Relaxed structures: SrAuAs

Films of SrAuAs with (11-20) faces were cut to different thicknesses. Each has the bulk's composition, and bare surfaces. Indices refer to the conventional cell of the ordered crystal (P-6m2). The in-plane lattice was held at the bulk's, and all atoms relaxed.

The (11-20) surface of SrAuAs (P-6m2), 4.4 Å film, relaxed in r2SCAN:
18
Lattice="12.8509 0 0 0 7.7615 0 0 0 15.2219" pbc="T T F"
As 2.241 1.338 6.425
As 10.61 1.338 6.425
As 6.425 6.351 6.406
Sr 0 3.887 6.633
Au 6.425 1.099 6.7
Sr 4.31 3.845 6.673
Sr 8.541 3.845 6.673
Au 2.08 6.612 6.725
Au 10.771 6.612 6.725
Au 2.08 2.731 8.497
Au 10.771 2.731 8.497
Au 6.425 4.98 8.522
Sr 4.31 7.726 8.549
Sr 8.541 7.726 8.549
Sr 0 0.007 8.589
As 6.425 2.47 8.816
As 2.241 5.219 8.797
As 10.61 5.219 8.797

The (11-20) surface of SrAuAs (P-6m2), 4.4 Å film, relaxed in PBEsol:
18
Lattice="12.6945 0 0 0 7.6948 0 0 0 15.2219" pbc="T T F"
As 2.223 1.309 6.419
As 10.472 1.309 6.419
As 6.347 6.321 6.408
Au 6.347 1.116 6.702
Sr 4.263 3.819 6.67
Sr 8.432 3.819 6.67
Sr 0 3.868 6.667
Au 2.076 6.533 6.73
Au 10.619 6.533 6.73
Au 2.076 2.685 8.492
Au 10.619 2.685 8.492
Au 6.347 4.964 8.52
Sr 0 0.021 8.555
Sr 4.263 7.666 8.552
Sr 8.432 7.666 8.552
As 6.347 2.473 8.814
As 2.223 5.156 8.803
As 10.472 5.156 8.803

The (11-20) surface of SrAuAs (P-6m2), 6.7 Å film, relaxed in r2SCAN:
27
Lattice="12.8509 0 0 0 7.7615 0 0 0 17.4438" pbc="T T F"
As 2.271 1.476 6.312
As 10.58 1.476 6.312
As 6.425 6.224 6.294
Sr 0 3.68 6.609
Sr 4.297 3.885 6.628
Sr 8.554 3.885 6.628
Au 6.425 0.922 6.802
Au 2.116 6.784 6.821
Au 10.735 6.784 6.821
Sr 0 0.112 8.722
Au 2.171 2.359 8.722
Au 10.68 2.359 8.722
As 6.425 2.695 8.722
As 2.141 5.021 8.722
As 10.71 5.021 8.722
Au 6.425 5.383 8.722
Sr 4.297 7.739 8.722
Sr 8.553 7.739 8.722
Au 6.425 0.922 10.642
Au 2.116 6.784 10.623
Au 10.735 6.784 10.623
Sr 0 3.68 10.834
Sr 4.297 3.885 10.816
Sr 8.554 3.885 10.816
As 2.271 1.476 11.132
As 10.58 1.476 11.132
As 6.425 6.224 11.149

The (11-20) surface of SrAuAs (P-6m2), 6.7 Å film, relaxed in PBEsol:
27
Lattice="12.6945 0 0 0 7.6948 0 0 0 17.4438" pbc="T T F"
As 2.224 1.451 6.331
As 10.471 1.451 6.331
As 6.347 6.197 6.321
Sr 0 3.682 6.628
Sr 4.24 3.856 6.634
Sr 8.455 3.856 6.634
Au 6.347 0.953 6.811
Au 2.091 6.695 6.815
Au 10.604 6.695 6.815
Sr 0 0.098 8.722
Au 2.149 2.34 8.722
Au 10.545 2.34 8.722
As 6.347 2.697 8.722
As 2.114 4.963 8.722
As 10.581 4.963 8.722
Au 6.347 5.321 8.722
Sr 4.242 7.666 8.722
Sr 8.452 7.666 8.722
Au 6.347 0.953 10.633
Au 2.091 6.695 10.629
Au 10.604 6.695 10.629
Sr 0 3.682 10.816
Sr 4.24 3.856 10.81
Sr 8.455 3.856 10.81
As 2.224 1.451 11.113
As 10.471 1.451 11.113
As 6.347 6.197 11.122

The (11-20) surface of SrAuAs (P-6m2), 8.9 Å film, relaxed in r2SCAN:
36
Lattice="12.8509 0 0 0 7.7615 0 0 0 19.6657" pbc="T T F"
As 6.425 6.203 6.329
As 2.284 1.52 6.361
As 10.567 1.52 6.361
Sr 0 3.701 6.606
Sr 4.305 3.883 6.624
Sr 8.546 3.883 6.624
Au 6.425 0.877 6.787
Au 2.116 6.854 6.801
Au 10.735 6.854 6.801
As 6.425 2.633 8.632
As 2.171 5.088 8.618
As 10.68 5.088 8.618
Au 6.425 5.334 8.737
Sr 0 0 8.828
Au 2.131 2.398 8.758
Au 10.72 2.398 8.758
Sr 4.297 7.751 8.788
Sr 8.553 7.751 8.788
Sr 0 3.88 10.837
Au 6.425 1.453 10.929
Sr 4.297 3.871 10.877
Sr 8.553 3.871 10.877
Au 2.131 6.278 10.908
Au 10.72 6.278 10.908
As 2.171 1.208 11.048
As 10.68 1.208 11.048
As 6.425 6.513 11.033
Au 2.116 2.973 12.864
Au 10.735 2.973 12.864
Au 6.425 4.758 12.879
Sr 4.305 0.002 13.042
Sr 8.546 0.002 13.042
Sr 0 7.581 13.059
As 6.425 2.322 13.337
As 2.284 5.401 13.305
As 10.567 5.401 13.305

The (11-20) surface of SrAuAs (P-6m2), 8.9 Å film, relaxed in PBEsol:
36
Lattice="12.6945 0 0 0 7.6948 0 0 0 19.6657" pbc="T T F"
As 2.266 1.478 6.393
As 10.428 1.478 6.393
As 6.347 6.186 6.37
Sr 0 3.67 6.635
Sr 4.252 3.854 6.644
Sr 8.442 3.854 6.644
Au 6.347 0.925 6.791
Au 2.093 6.752 6.813
Au 10.601 6.752 6.813
As 6.347 2.627 8.663
As 2.148 5.034 8.651
As 10.547 5.034 8.651
Au 6.347 5.251 8.744
Sr 0 0.007 8.818
Au 2.112 2.413 8.76
Au 10.582 2.413 8.76
Sr 4.251 7.687 8.781
Sr 8.444 7.687 8.781
Sr 0 3.854 10.848
Au 6.347 1.404 10.922
Sr 4.251 3.839 10.884
Sr 8.444 3.839 10.884
Au 2.112 6.26 10.905
Au 10.582 6.26 10.905
As 2.148 1.186 11.014
As 10.547 1.186 11.014
As 6.347 6.474 11.003
Au 2.093 2.905 12.852
Au 10.601 2.905 12.852
Au 6.347 4.773 12.875
Sr 4.252 0.007 13.022
Sr 8.442 0.007 13.022
Sr 0 7.517 13.03
As 6.347 2.338 13.295
As 2.266 5.326 13.273
As 10.428 5.326 13.273
